Relaxed structures: Cd4MgS4Se

Biaxial strain was applied to Cd4MgS4Se in the (11-20) plane. Positive strain is tensile. Indices refer to the conventional cell of the ordered crystal (R3m). The atoms and the rest of the lattice relaxed, so that the only stress is the imposed one.

Cd4MgS4Se (R3m), relaxed in r2SCAN (our DFT code):
{"group": "R3m", "cell": {"a": 4.161, "c": 51.021}, "sites": [["Cd", "3a", 0, 0, 0.002], ["Cd", "3a", 0, 0, 0.4016], ["Cd", "3a", 0, 0, 0.5966], ["Cd", "3a", 0, 0, 0.8015], ["Mg", "3a", 0, 0, 0.1986], ["S", "3a", 0, 0, 0.0517], ["S", "3a", 0, 0, 0.2466], ["S", "3a", 0, 0, 0.4515], ["S", "3a", 0, 0, 0.8515], ["Se", "3a", 0, 0, 0.6485]]}

Cd4MgS4Se (R3m), relaxed in r2SCAN+D3(BJ) (our DFT code):
{"group": "R3m", "cell": {"a": 4.139, "c": 50.765}, "sites": [["Cd", "3a", 0, 0, 0.1984], ["Cd", "3a", 0, 0, 0.4034], ["Cd", "3a", 0, 0, 0.5984], ["Cd", "3a", 0, 0, 0.998], ["Mg", "3a", 0, 0, 0.8015], ["S", "3a", 0, 0, 0.1484], ["S", "3a", 0, 0, 0.5485], ["S", "3a", 0, 0, 0.7535], ["S", "3a", 0, 0, 0.9483], ["Se", "3a", 0, 0, 0.3516]]}

Cd4MgS4Se (R3m), relaxed in PBEsol+D3 (SIESTA):
{"group": "R3m", "cell": {"a": 4.091, "c": 50.07}, "sites": [["Cd", "3a", 0, 0, 0.0023], ["Cd", "3a", 0, 0, 0.4014], ["Cd", "3a", 0, 0, 0.5969], ["Cd", "3a", 0, 0, 0.8009], ["Mg", "3a", 0, 0, 0.1985], ["S", "3a", 0, 0, 0.0519], ["S", "3a", 0, 0, 0.2471], ["S", "3a", 0, 0, 0.4512], ["S", "3a", 0, 0, 0.851], ["Se", "3a", 0, 0, 0.6487]]}

Cd4MgS4Se (R3m), +0.8% biaxial strain in the (11-20) plane, relaxed in r2SCAN (our DFT code):
{"group": "Cm", "cell": {"a": 7.265, "b": 4.128, "c": 17.314, "beta": 98.04}, "sites": [["Cd", "2a", 0.0991, 0.5, 0.795], ["Cd", "2a", 0.1992, 0, 0.5952], ["Cd", "2a", 0.4053, 0, 0.2097], ["Cd", "2a", 0.499, 0.5, 0.9938], ["Mg", "2a", 0.302, 0.5, 0.4039], ["S", "2a", 0.0472, 0.5, 0.646], ["S", "2a", 0.1476, 0, 0.4459], ["S", "2a", 0.2533, 0.5, 0.2606], ["S", "2a", 0.447, 0.5, 0.8453], ["Se", "2a", 0.3502, 0, 0.0547]]}

Cd4MgS4Se (R3m), +0.8% biaxial strain in the (11-20) plane, relaxed in PBEsol (our DFT code):
{"group": "Cm", "cell": {"a": 7.214, "b": 4.099, "c": 17.157, "beta": 98.06}, "sites": [["Cd", "2a", 0.0993, 0.5, 0.7952], ["Cd", "2a", 0.1996, 0, 0.5958], ["Cd", "2a", 0.4049, 0, 0.2095], ["Cd", "2a", 0.4989, 0.5, 0.9936], ["Mg", "2a", 0.3022, 0.5, 0.4041], ["S", "2a", 0.0474, 0.5, 0.6462], ["S", "2a", 0.1479, 0, 0.4466], ["S", "2a", 0.2526, 0.5, 0.2596], ["S", "2a", 0.4469, 0.5, 0.8451], ["Se", "2a", 0.3501, 0, 0.0543]]}

Cd4MgS4Se (R3m), +0.8% biaxial strain in the (11-20) plane, relaxed in r2SCAN+D3(BJ) (our DFT code):
{"group": "Cm", "cell": {"a": 7.226, "b": 4.105, "c": 17.226, "beta": 98.04}, "sites": [["Cd", "2a", 0.0991, 0.5, 0.7949], ["Cd", "2a", 0.1992, 0, 0.595], ["Cd", "2a", 0.4056, 0, 0.2098], ["Cd", "2a", 0.499, 0.5, 0.9937], ["Mg", "2a", 0.3021, 0.5, 0.404], ["S", "2a", 0.0471, 0.5, 0.6459], ["S", "2a", 0.1475, 0, 0.4457], ["S", "2a", 0.2534, 0.5, 0.2607], ["S", "2a", 0.4468, 0.5, 0.8453], ["Se", "2a", 0.3502, 0, 0.0549]]}

Cd4MgS4Se (R3m), +0.8% biaxial strain in the (11-20) plane, relaxed in PBEsol+D3 (SIESTA):
{"group": "Cm", "cell": {"a": 7.142, "b": 4.053, "c": 16.992, "beta": 98.05}, "sites": [["Cd", "2a", 0.0993, 0.5, 0.7955], ["Cd", "2a", 0.2001, 0, 0.597], ["Cd", "2a", 0.4059, 0, 0.2087], ["Cd", "2a", 0.4979, 0.5, 0.9926], ["Mg", "2a", 0.3026, 0.5, 0.404], ["S", "2a", 0.0474, 0.5, 0.6468], ["S", "2a", 0.1483, 0, 0.4476], ["S", "2a", 0.2531, 0.5, 0.2589], ["S", "2a", 0.4464, 0.5, 0.8448], ["Se", "2a", 0.3489, 0, 0.054]]}

Cd4MgS4Se (R3m), +1.6% biaxial strain in the (11-20) plane, relaxed in r2SCAN (our DFT code):
{"group": "Cm", "cell": {"a": 7.322, "b": 4.097, "c": 17.451, "beta": 98.04}, "sites": [["Cd", "2a", 0.0998, 0.5, 0.7947], ["Cd", "2a", 0.2, 0, 0.595], ["Cd", "2a", 0.4069, 0, 0.2093], ["Cd", "2a", 0.4999, 0.5, 0.9936], ["Mg", "2a", 0.3025, 0.5, 0.4036], ["S", "2a", 0.0462, 0.5, 0.6463], ["S", "2a", 0.1469, 0, 0.4463], ["S", "2a", 0.253, 0.5, 0.2607], ["S", "2a", 0.4458, 0.5, 0.8457], ["Se", "2a", 0.349, 0, 0.0549]]}

Cd4MgS4Se (R3m), +1.6% biaxial strain in the (11-20) plane, relaxed in PBEsol (our DFT code):
{"group": "Cm", "cell": {"a": 7.271, "b": 4.068, "c": 17.293, "beta": 98.06}, "sites": [["Cd", "2a", 0.1, 0.5, 0.795], ["Cd", "2a", 0.2005, 0, 0.5957], ["Cd", "2a", 0.4063, 0, 0.209], ["Cd", "2a", 0.4998, 0.5, 0.9933], ["Mg", "2a", 0.3029, 0.5, 0.4038], ["S", "2a", 0.0465, 0.5, 0.6466], ["S", "2a", 0.1473, 0, 0.4471], ["S", "2a", 0.2521, 0.5, 0.2597], ["S", "2a", 0.4458, 0.5, 0.8454], ["Se", "2a", 0.3488, 0, 0.0544]]}

Cd4MgS4Se (R3m), +1.6% biaxial strain in the (11-20) plane, relaxed in r2SCAN+D3(BJ) (our DFT code):
{"group": "Cm", "cell": {"a": 7.284, "b": 4.073, "c": 17.363, "beta": 98.04}, "sites": [["Cd", "2a", 0.0998, 0.5, 0.7946], ["Cd", "2a", 0.1999, 0, 0.5948], ["Cd", "2a", 0.4074, 0, 0.2094], ["Cd", "2a", 0.5, 0.5, 0.9935], ["Mg", "2a", 0.3026, 0.5, 0.4037], ["S", "2a", 0.0459, 0.5, 0.6463], ["S", "2a", 0.1467, 0, 0.4462], ["S", "2a", 0.2532, 0.5, 0.2609], ["S", "2a", 0.4456, 0.5, 0.8456], ["Se", "2a", 0.349, 0, 0.0551]]}

Cd4MgS4Se (R3m), +1.6% biaxial strain in the (11-20) plane, relaxed in PBEsol+D3 (SIESTA):
{"group": "Cm", "cell": {"a": 7.199, "b": 4.018, "c": 17.127, "beta": 98.05}, "sites": [["Cd", "2a", 0.1004, 0.5, 0.7952], ["Cd", "2a", 0.2012, 0, 0.5969], ["Cd", "2a", 0.4076, 0, 0.2081], ["Cd", "2a", 0.4985, 0.5, 0.9923], ["Mg", "2a", 0.3036, 0.5, 0.4037], ["S", "2a", 0.0463, 0.5, 0.6473], ["S", "2a", 0.1477, 0, 0.4482], ["S", "2a", 0.2525, 0.5, 0.259], ["S", "2a", 0.4452, 0.5, 0.8452], ["Se", "2a", 0.347, 0, 0.0541]]}

Cd4MgS4Se (R3m), +2.4% biaxial strain in the (11-20) plane, relaxed in r2SCAN (our DFT code):
{"group": "Cm", "cell": {"a": 7.38, "b": 4.068, "c": 17.589, "beta": 98.04}, "sites": [["Cd", "2a", 0.0008, 0, 0.9934], ["Cd", "2a", 0.1005, 0.5, 0.7945], ["Cd", "2a", 0.2007, 0, 0.5948], ["Cd", "2a", 0.4082, 0, 0.2089], ["Mg", "2a", 0.3029, 0.5, 0.4033], ["S", "2a", 0.0453, 0.5, 0.6467], ["S", "2a", 0.1463, 0, 0.4467], ["S", "2a", 0.2525, 0.5, 0.2609], ["S", "2a", 0.4448, 0.5, 0.846], ["Se", "2a", 0.348, 0, 0.055]]}

Cd4MgS4Se (R3m), +2.4% biaxial strain in the (11-20) plane, relaxed in PBEsol (our DFT code):
{"group": "Cm", "cell": {"a": 7.329, "b": 4.038, "c": 17.429, "beta": 98.06}, "sites": [["Cd", "2a", 0.0006, 0, 0.993], ["Cd", "2a", 0.1008, 0.5, 0.7947], ["Cd", "2a", 0.2014, 0, 0.5955], ["Cd", "2a", 0.4074, 0, 0.2085], ["Mg", "2a", 0.3035, 0.5, 0.4035], ["S", "2a", 0.0457, 0.5, 0.647], ["S", "2a", 0.1467, 0, 0.4476], ["S", "2a", 0.2514, 0.5, 0.2599], ["S", "2a", 0.4448, 0.5, 0.8458], ["Se", "2a", 0.3477, 0, 0.0545]]}

Cd4MgS4Se (R3m), +2.4% biaxial strain in the (11-20) plane, relaxed in r2SCAN+D3(BJ) (our DFT code):
{"group": "Cm", "cell": {"a": 7.341, "b": 4.043, "c": 17.5, "beta": 98.04}, "sites": [["Cd", "2a", 0.0009, 0, 0.9932], ["Cd", "2a", 0.1005, 0.5, 0.7944], ["Cd", "2a", 0.2007, 0, 0.5946], ["Cd", "2a", 0.4088, 0, 0.2089], ["Mg", "2a", 0.303, 0.5, 0.4033], ["S", "2a", 0.0449, 0.5, 0.6467], ["S", "2a", 0.146, 0, 0.4466], ["S", "2a", 0.2528, 0.5, 0.2611], ["S", "2a", 0.4445, 0.5, 0.846], ["Se", "2a", 0.3479, 0, 0.0552]]}

Cd4MgS4Se (R3m), +2.4% biaxial strain in the (11-20) plane, relaxed in PBEsol+D3 (SIESTA):
{"group": "Cm", "cell": {"a": 7.256, "b": 3.984, "c": 17.262, "beta": 98.05}, "sites": [["Cd", "2a", 0.1013, 0.5, 0.7949], ["Cd", "2a", 0.2022, 0, 0.5967], ["Cd", "2a", 0.4095, 0, 0.2077], ["Cd", "2a", 0.4988, 0.5, 0.9919], ["Mg", "2a", 0.3044, 0.5, 0.4033], ["S", "2a", 0.0453, 0.5, 0.6477], ["S", "2a", 0.147, 0, 0.4487], ["S", "2a", 0.2522, 0.5, 0.2592], ["S", "2a", 0.4441, 0.5, 0.8456], ["Se", "2a", 0.3452, 0, 0.0543]]}

Cd4MgS4Se (R3m), +2.4% biaxial strain in the (11-20) plane, other dimensions held, relaxed in r2SCAN (our DFT code):
{"group": "Cm", "cell": {"a": 7.38, "b": 4.161, "c": 17.589, "beta": 98.04}, "sites": [["Cd", "2a", 0.0995, 0.5, 0.795], ["Cd", "2a", 0.1997, 0, 0.5954], ["Cd", "2a", 0.4056, 0, 0.2092], ["Cd", "2a", 0.4995, 0.5, 0.9939], ["Mg", "2a", 0.302, 0.5, 0.4035], ["S", "2a", 0.047, 0.5, 0.6463], ["S", "2a", 0.1477, 0, 0.4465], ["S", "2a", 0.2528, 0.5, 0.2603], ["S", "2a", 0.4466, 0.5, 0.8456], ["Se", "2a", 0.3496, 0, 0.0543]]}

Cd4MgS4Se (R3m), +2.4% biaxial strain in the (11-20) plane, other dimensions held, relaxed in PBEsol (our DFT code):
{"group": "Cm", "cell": {"a": 7.329, "b": 4.132, "c": 17.429, "beta": 98.06}, "sites": [["Cd", "2a", 0.0996, 0.5, 0.7953], ["Cd", "2a", 0.2001, 0, 0.5961], ["Cd", "2a", 0.4051, 0, 0.2089], ["Cd", "2a", 0.4993, 0.5, 0.9936], ["Mg", "2a", 0.3024, 0.5, 0.4037], ["S", "2a", 0.0473, 0.5, 0.6466], ["S", "2a", 0.1481, 0, 0.4473], ["S", "2a", 0.2522, 0.5, 0.2592], ["S", "2a", 0.4466, 0.5, 0.8454], ["Se", "2a", 0.3494, 0, 0.0538]]}

Cd4MgS4Se (R3m), +2.4% biaxial strain in the (11-20) plane, other dimensions held, relaxed in r2SCAN+D3(BJ) (our DFT code):
{"group": "Cm", "cell": {"a": 7.341, "b": 4.139, "c": 17.5, "beta": 98.04}, "sites": [["Cd", "2a", 0.0995, 0.5, 0.795], ["Cd", "2a", 0.1997, 0, 0.5953], ["Cd", "2a", 0.4058, 0, 0.2093], ["Cd", "2a", 0.4995, 0.5, 0.9938], ["Mg", "2a", 0.3021, 0.5, 0.4036], ["S", "2a", 0.0469, 0.5, 0.6463], ["S", "2a", 0.1475, 0, 0.4463], ["S", "2a", 0.2529, 0.5, 0.2604], ["S", "2a", 0.4465, 0.5, 0.8455], ["Se", "2a", 0.3496, 0, 0.0545]]}

Cd4MgS4Se (R3m), +2.4% biaxial strain in the (11-20) plane, other dimensions held, relaxed in PBEsol+D3 (SIESTA):
{"group": "Cm", "cell": {"a": 7.256, "b": 4.091, "c": 17.262, "beta": 98.05}, "sites": [["Cd", "2a", 0.0999, 0.5, 0.7956], ["Cd", "2a", 0.2008, 0, 0.5975], ["Cd", "2a", 0.4058, 0, 0.2081], ["Cd", "2a", 0.4981, 0.5, 0.9925], ["Mg", "2a", 0.3028, 0.5, 0.4036], ["S", "2a", 0.0474, 0.5, 0.6473], ["S", "2a", 0.1484, 0, 0.4485], ["S", "2a", 0.2524, 0.5, 0.2584], ["S", "2a", 0.4463, 0.5, 0.845], ["Se", "2a", 0.3481, 0, 0.0534]]}
